Relaxed structures: Pt2B

Films of Pt2B with (10-10) faces were cut to different thicknesses. Each has the bulk's composition, and bare surfaces. The in-plane lattice was held at the bulk's, and all atoms relaxed.

The (10-10) surface of Pt2B (P63/mmc), 7.6 Å film, relaxed in PBE (GPAW):
18
Lattice="2.9403 0 0 0 10.4188 0 0 0 18.9398" pbc="T T F"
B 1.47 7.814 6.021
Pt 0 6.426 6.551
Pt 0 9.202 6.551
Pt 1.47 1.147 7.363
Pt 1.47 4.062 7.363
B 0 2.605 7.897
B 0 7.814 8.28
Pt 1.47 6.427 9.125
Pt 1.47 9.201 9.125
Pt 0 1.218 9.814
Pt 0 3.992 9.814
B 1.47 2.605 10.659
B 1.47 7.814 11.043
Pt 0 6.356 11.577
Pt 0 9.272 11.577
Pt 1.47 1.216 12.389
Pt 1.47 3.993 12.389
B 0 2.605 12.919

The (10-10) surface of Pt2B (P63/mmc), 10.2 Å film, relaxed in PBE (GPAW):
24
Lattice="2.9403 0 0 0 10.4188 0 0 0 21.4854" pbc="T T F"
B 1.47 7.814 6.026
Pt 0 6.418 6.534
Pt 0 9.211 6.534
Pt 1.47 1.143 7.373
Pt 1.47 4.067 7.373
B 0 2.605 7.854
B 0 7.814 8.255
Pt 1.47 6.431 9.144
Pt 1.47 9.197 9.144
Pt 0 1.205 9.813
Pt 0 4.005 9.813
B 1.47 2.605 10.648
B 1.47 7.814 10.837
Pt 0 6.414 11.672
Pt 0 9.214 11.672
Pt 1.47 1.222 12.341
Pt 1.47 3.987 12.341
B 0 2.605 13.23
B 0 7.814 13.632
Pt 1.47 6.352 14.113
Pt 1.47 9.276 14.113
Pt 0 1.208 14.951
Pt 0 4.001 14.951
B 1.47 2.605 15.459
